Relaxed structures: Ga5AlN2As4

In Ga5AlN2As4, one N atom in 6 (site 1 of 2) was replaced by C or S. All runs used one cell of 36 atoms, in which the atoms and the lattice relaxed.

Ga5AlN2As4 (Cm), relaxed in r2SCAN+D4:
{"group": "Cm", "cell": {"a": 15.898, "b": 3.726, "c": 7.547, "beta": 103.53}, "sites": [["Al", "2a", 0.1589, 0.5, 0.3387], ["As", "2a", 0.0758, 0.5, 0.5613], ["As", "2a", 0.0919, 0.5, 0.0222], ["As", "2a", 0.2544, 0, 0.3865], ["As", "2a", 0.4159, 0.5, 0.2003], ["Ga", "2a", 0.1952, 0.5, 0.8318], ["Ga", "2a", 0.322, 0, 0.1242], ["Ga", "2a", 0.3423, 0, 0.7005], ["Ga", "2a", 0.4791, 0.5, 0.5379], ["Ga", "2a", 0.4949, 0.5, 0.9592], ["N", "2a", 0.2613, 0, 0.864], ["N", "2a", 0.4088, 0.5, 0.7233]]}

C substituting for N (site 1 of 2) in Ga5AlN2As4 (Cm), 1 in 6, relaxed in r2SCAN:
36
Lattice="1.7157 -3.6842 -7.379 -8.0984 -5.5229 0.0106 -8.1004 5.5258 0.0122" pbc="T T T"
As -4.941 -7.364 -7.218
As -4.938 -3.696 -7.22
As -4.939 0.015 -7.218
Ga -9.51 -3.693 -6.475
Ga -1.407 -1.844 -6.455
Ga -9.502 0.005 -6.449
As -8.073 -5.518 -5.859
As 0.027 -3.681 -5.858
As -8.08 -1.847 -5.878
Al -4.417 -3.675 -4.895
Al -12.515 -1.854 -4.878
Al -4.409 0.006 -4.892
As -11 -3.68 -4.534
As -2.92 -1.838 -4.507
As -11.033 0.003 -4.516
Ga -7.638 -5.526 -3.393
Ga -7.64 -1.829 -3.4
Ga -7.629 1.833 -3.381
As -6.096 -3.677 -3.213
As -14.203 -1.83 -3.207
As -6.092 -0.011 -3.214
Ga -10.151 -3.683 -2.179
Ga -2.042 -1.842 -2.197
Ga -10.139 0.003 -2.196
N -9.078 -5.549 -2.038
N -9.079 -1.809 -2.045
N -9.09 1.839 -2.026
Ga -4.642 -3.679 -1.23
Ga -12.743 -1.892 -1.228
Ga -4.637 0.045 -1.232
N -3.63 -1.86 -0.985
N -11.733 0.022 -0.998
C -3.637 1.842 -0.988
Ga -8.149 -5.529 -0.291
Ga -8.149 -1.835 -0.297
Ga -8.127 1.842 -0.29

C substituting for N (site 1 of 2) in Ga5AlN2As4 (Cm), 1 in 6, relaxed in PBEsol (doubtful: it relaxed to a cell whose proportions differ from the given one's by over 8%):
36
Lattice="1.7168 -3.6659 -7.3757 -8.0915 -5.4978 0.0146 -8.0917 5.4981 0.0155" pbc="T T T"
As -4.923 -7.33 -7.223
As -4.914 -3.681 -7.231
As -4.915 0.017 -7.227
Ga -9.504 -3.678 -6.472
Ga -1.408 -1.835 -6.455
Ga -9.492 0.005 -6.443
As -8.061 -1.841 -5.866
As -8.055 -5.494 -5.844
As 0.038 -3.661 -5.844
Al -4.429 -3.656 -4.896
Al -12.519 -1.85 -4.871
Al -4.421 0.01 -4.891
As -10.979 -3.663 -4.521
As -2.912 -1.827 -4.504
As -11.017 0.001 -4.508
Ga -7.646 -5.5 -3.381
Ga -7.649 -1.822 -3.391
Ga -7.633 1.821 -3.365
As -6.098 -3.66 -3.199
As -14.196 -1.823 -3.185
As -6.091 -0.015 -3.196
Ga -10.133 -3.666 -2.166
Ga -2.035 -1.834 -2.193
Ga -10.124 0.001 -2.189
N -9.083 -1.805 -2.036
N -0.991 -0.023 -2.043
N -9.093 1.829 -2.016
Ga -4.624 -3.661 -1.234
Ga -12.706 -1.876 -1.228
Ga -4.607 0.035 -1.235
N -3.623 -1.847 -0.988
N -11.721 0.015 -0.999
C -3.629 1.832 -0.99
Ga -8.143 -5.504 -0.288
Ga -8.141 -1.827 -0.296
Ga -8.114 1.833 -0.288

C substituting for N (site 1 of 2) in Ga5AlN2As4 (Cm), 1 in 6, relaxed in r2SCAN+D4:
36
Lattice="1.7108 -3.6654 -7.3547 -8.0678 -5.4949 0.0124 -8.0695 5.4975 0.014" pbc="T T T"
As -4.916 -7.327 -7.194
As -4.912 -3.678 -7.197
As -4.914 0.015 -7.194
Ga -9.478 -3.675 -6.451
Ga -1.405 -1.835 -6.433
Ga -9.469 0.005 -6.424
As -8.045 -1.838 -5.856
As -8.038 -5.49 -5.835
As 0.032 -3.662 -5.835
Al -4.403 -3.655 -4.878
Al -12.47 -1.846 -4.859
Al -4.395 0.006 -4.875
As -10.954 -3.661 -4.513
As -2.906 -1.828 -4.489
As -10.988 0.003 -4.496
Ga -7.613 -5.497 -3.382
Ga -7.615 -1.82 -3.39
Ga -7.603 1.823 -3.369
As -6.074 -3.658 -3.201
As -14.15 -1.821 -3.193
As -6.069 -0.012 -3.201
Ga -10.108 -3.664 -2.168
Ga -2.032 -1.832 -2.188
Ga -10.098 0.003 -2.186
N -9.046 -5.52 -2.028
N -9.047 -1.801 -2.035
N -9.059 1.83 -2.016
Ga -4.622 -3.66 -1.228
Ga -12.691 -1.877 -1.225
Ga -4.615 0.039 -1.23
N -3.617 -1.85 -0.982
N -11.69 0.021 -0.995
C -3.623 1.832 -0.986
Ga -8.118 -5.501 -0.286
Ga -8.117 -1.826 -0.293
Ga -8.094 1.833 -0.286

S substituting for N (site 1 of 2) in Ga5AlN2As4 (Cm), 1 in 6, relaxed in r2SCAN:
36
Lattice="1.7427 -3.8197 -7.4109 -8.0687 -5.7281 0.0481 -8.0701 5.73 0.0483" pbc="T T T"
As -4.915 -7.635 -7.214
As -4.957 -3.862 -7.201
As -4.953 0.04 -7.206
Ga -9.404 -3.791 -6.437
Ga -9.389 -0.027 -6.379
Ga -1.288 -1.916 -6.155
As -8.048 -5.687 -5.871
As 0.049 -3.855 -5.874
As -8.012 -1.923 -5.888
Al -4.349 -3.852 -4.875
Al -4.333 0.025 -4.88
Al -12.405 -1.899 -4.836
As -10.971 -3.803 -4.537
As -10.976 -0.005 -4.482
As -2.989 -1.916 -4.444
Ga -7.559 -5.707 -3.398
Ga -7.556 -1.914 -3.413
Ga -7.558 1.897 -3.327
As -6.053 -3.815 -3.201
As -14.164 -1.884 -3.209
As -6.073 -0.025 -3.233
Ga -9.844 -3.816 -2.33
Ga -1.988 -1.936 -2.173
Ga -10.055 0.028 -2.168
N -9.007 -5.715 -2.03
N -9.003 -1.92 -2.045
N -9.032 1.909 -1.997
Ga -4.628 -3.811 -1.198
Ga -12.866 -1.486 -1.202
Ga -4.785 -0.419 -1.221
S -3.718 1.9 -0.994
N -3.612 -2.012 -0.941
N -11.69 0.11 -0.945
Ga -8.119 -5.696 -0.258
Ga -8.122 -1.939 -0.271
Ga -8.066 1.908 -0.273

S substituting for N (site 1 of 2) in Ga5AlN2As4 (Cm), 1 in 6, relaxed in PBEsol (doubtful: it relaxed to a cell whose proportions differ from the given one's by over 8%):
36
Lattice="1.7395 -3.8119 -7.4038 -8.0354 -5.7169 0.0527 -8.0364 5.7183 0.0527" pbc="T T T"
As -4.876 -7.62 -7.221
As -4.92 -3.855 -7.199
As -4.915 0.042 -7.205
Ga -9.358 -3.78 -6.432
Ga -9.343 -0.031 -6.371
Ga -1.291 -1.915 -6.153
As -8.007 -5.676 -5.855
As 0.062 -3.847 -5.862
As -7.958 -1.92 -5.868
Al -4.346 -3.85 -4.864
Al -4.318 0.029 -4.873
Al -12.362 -1.893 -4.829
As -10.915 -3.791 -4.525
As -10.921 -0.006 -4.469
As -2.98 -1.916 -4.426
Ga -7.547 -5.7 -3.382
Ga -7.539 -1.906 -3.395
Ga -7.538 1.893 -3.313
As -6.046 -3.809 -3.182
As -14.115 -1.882 -3.195
As -6.055 -0.022 -3.222
Ga -9.809 -3.808 -2.31
Ga -1.966 -1.93 -2.166
Ga -10 0.024 -2.158
N -8.99 -5.72 -2.015
N -8.985 -1.899 -2.03
N -9.004 1.905 -1.986
Ga -4.584 -3.803 -1.205
Ga -12.792 -1.481 -1.203
Ga -4.744 -0.422 -1.224
S -3.721 1.897 -0.997
N -3.584 -2.015 -0.942
N -11.628 0.116 -0.946
Ga -8.081 -5.686 -0.256
Ga -8.085 -1.934 -0.267
Ga -8.021 1.905 -0.273

S substituting for N (site 1 of 2) in Ga5AlN2As4 (Cm), 1 in 6, relaxed in r2SCAN+D4:
36
Lattice="1.7353 -3.8042 -7.3822 -8.0275 -5.7056 0.0499 -8.0285 5.7069 0.0498" pbc="T T T"
As -4.884 -7.605 -7.189
As -4.924 -3.846 -7.172
As -4.92 0.04 -7.176
Ga -9.355 -3.775 -6.411
Ga -9.341 -0.027 -6.352
Ga -1.286 -1.909 -6.133
As 0.051 -3.839 -5.85
As -7.965 -1.915 -5.862
As -8.005 -5.665 -5.845
Al -4.329 -3.838 -4.852
Al -4.307 0.025 -4.859
Al -12.343 -1.891 -4.816
As -10.912 -3.786 -4.514
As -10.917 -0.006 -4.458
As -2.972 -1.91 -4.42
Ga -7.527 -5.687 -3.383
Ga -7.522 -1.905 -3.399
Ga -7.523 1.889 -3.314
As -6.028 -3.801 -3.186
As -14.094 -1.878 -3.194
As -6.043 -0.024 -3.222
Ga -9.794 -3.8 -2.315
Ga -1.97 -1.927 -2.161
Ga -9.996 0.025 -2.156
N -8.969 -5.701 -2.016
N -8.964 -1.903 -2.032
N -8.989 1.9 -1.986
Ga -4.597 -3.797 -1.198
Ga -12.794 -1.483 -1.198
Ga -4.755 -0.417 -1.22
S -3.706 1.894 -0.994
N -3.591 -2.006 -0.939
N -11.627 0.11 -0.942
Ga -8.076 -5.675 -0.253
Ga -8.079 -1.93 -0.266
Ga -8.019 1.901 -0.27
